Relaxed structures: BaSr2Ti3O9

In BaSr2Ti3O9, every Ti atom was replaced by Zr or Hf. Each began in the structure of BaSr2Ti3O9, and the atoms and the lattice relaxed within its symmetry.

BaSr2Ti3O9 (P-3m1), relaxed in PBEsol (GPAW):
{"group": "P-3m1", "cell": {"a": 5.556, "c": 6.798}, "sites": [["Ba", "1a", 0, 0, 0], ["O", "3e", 0, 0.5, 0], ["O", "6i", 0.1681, 0.3363, 0.3368], ["Sr", "2d", "1/3", "2/3", 0.6643], ["Ti", "1b", 0, 0, 0.5], ["Ti", "2d", "1/3", "2/3", 0.1678]]}

BaSr2Zr3O9 (P-3m1), unstable to distortion according to a learned potential, relaxed in r2SCAN (VASP):
{"group": "P-3m1", "cell": {"a": 5.897, "c": 7.22}, "sites": [["Ba", "1a", 0, 0, 0], ["O", "3e", 0, 0.5, 0], ["O", "6i", 0.1683, 0.3365, 0.3368], ["Sr", "2d", "1/3", "2/3", 0.6587], ["Zr", "1b", 0, 0, 0.5], ["Zr", "2d", "1/3", "2/3", 0.1663]]}

BaSr2Zr3O9 (P-3m1), unstable to distortion according to a learned potential, relaxed in PBE (CP2K):
{"group": "P-3m1", "cell": {"a": 5.953, "c": 7.287}, "sites": [["Ba", "1a", 0, 0, 0], ["O", "3e", 0, 0.5, 0], ["O", "6i", 0.1683, 0.3365, 0.3368], ["Sr", "2d", "1/3", "2/3", 0.6588], ["Zr", "1b", 0, 0, 0.5], ["Zr", "2d", "1/3", "2/3", 0.1663]]}

BaSr2Hf3O9 (P-3m1), unstable to distortion according to a learned potential, relaxed in r2SCAN (VASP):
{"group": "P-3m1", "cell": {"a": 5.835, "c": 7.143}, "sites": [["Ba", "1a", 0, 0, 0], ["Hf", "1b", 0, 0, 0.5], ["Hf", "2d", "1/3", "2/3", 0.1667], ["O", "3e", 0, 0.5, 0], ["O", "6i", 0.1681, 0.3362, 0.3365], ["Sr", "2d", "1/3", "2/3", 0.6608]]}

BaSr2Hf3O9 (P-3m1), unstable to distortion according to a learned potential, relaxed in PBEsol (GPAW):
{"group": "P-3m1", "cell": {"a": 5.846, "c": 7.156}, "sites": [["Ba", "1a", 0, 0, 0], ["Hf", "1b", 0, 0, 0.5], ["Hf", "2d", "1/3", "2/3", 0.1663], ["O", "3e", 0, 0.5, 0], ["O", "6i", 0.1683, 0.3365, 0.3368], ["Sr", "2d", "1/3", "2/3", 0.6588]]}

BaSr2Hf3O9 (P-3m1), unstable to distortion according to a learned potential, relaxed in PBE (CP2K):
{"group": "P-3m1", "cell": {"a": 5.871, "c": 7.186}, "sites": [["Ba", "1a", 0, 0, 0], ["Hf", "1b", 0, 0, 0.5], ["Hf", "2d", "1/3", "2/3", 0.1668], ["O", "3e", 0, 0.5, 0], ["O", "6i", 0.1681, 0.3362, 0.3366], ["Sr", "2d", "1/3", "2/3", 0.6611]]}

BaSr2Hf3O9 (P-3m1), held on the lattice of BaSr2Ti3O9, relaxed in r2SCAN (VASP):
{"group": "P-3m1", "cell": {"a": 5.577, "c": 6.824}, "sites": [["Ba", "1a", 0, 0, 0], ["Hf", "1b", 0, 0, 0.5], ["Hf", "2d", "1/3", "2/3", 0.1671], ["O", "3e", 0, 0.5, 0], ["O", "6i", 0.1686, 0.3371, 0.3374], ["Sr", "2d", "1/3", "2/3", 0.6631]]}

BaSr2Hf3O9 (P-3m1), held on the lattice of BaSr2Ti3O9, relaxed in PBEsol (GPAW):
{"group": "P-3m1", "cell": {"a": 5.556, "c": 6.798}, "sites": [["Ba", "1a", 0, 0, 0], ["Hf", "1b", 0, 0, 0.5], ["Hf", "2d", "1/3", "2/3", 0.1669], ["O", "3e", 0, 0.5, 0], ["O", "6i", 0.1688, 0.3377, 0.3379], ["Sr", "2d", "1/3", "2/3", 0.6623]]}

BaSr2Hf3O9 (P-3m1), held on the lattice of BaSr2Ti3O9, relaxed in PBE (CP2K):
{"group": "P-3m1", "cell": {"a": 5.63, "c": 6.889}, "sites": [["Ba", "1a", 0, 0, 0], ["Hf", "1b", 0, 0, 0.5], ["Hf", "2d", "1/3", "2/3", 0.1672], ["O", "3e", 0, 0.5, 0], ["O", "6i", 0.1685, 0.337, 0.3373], ["Sr", "2d", "1/3", "2/3", 0.6631]]}
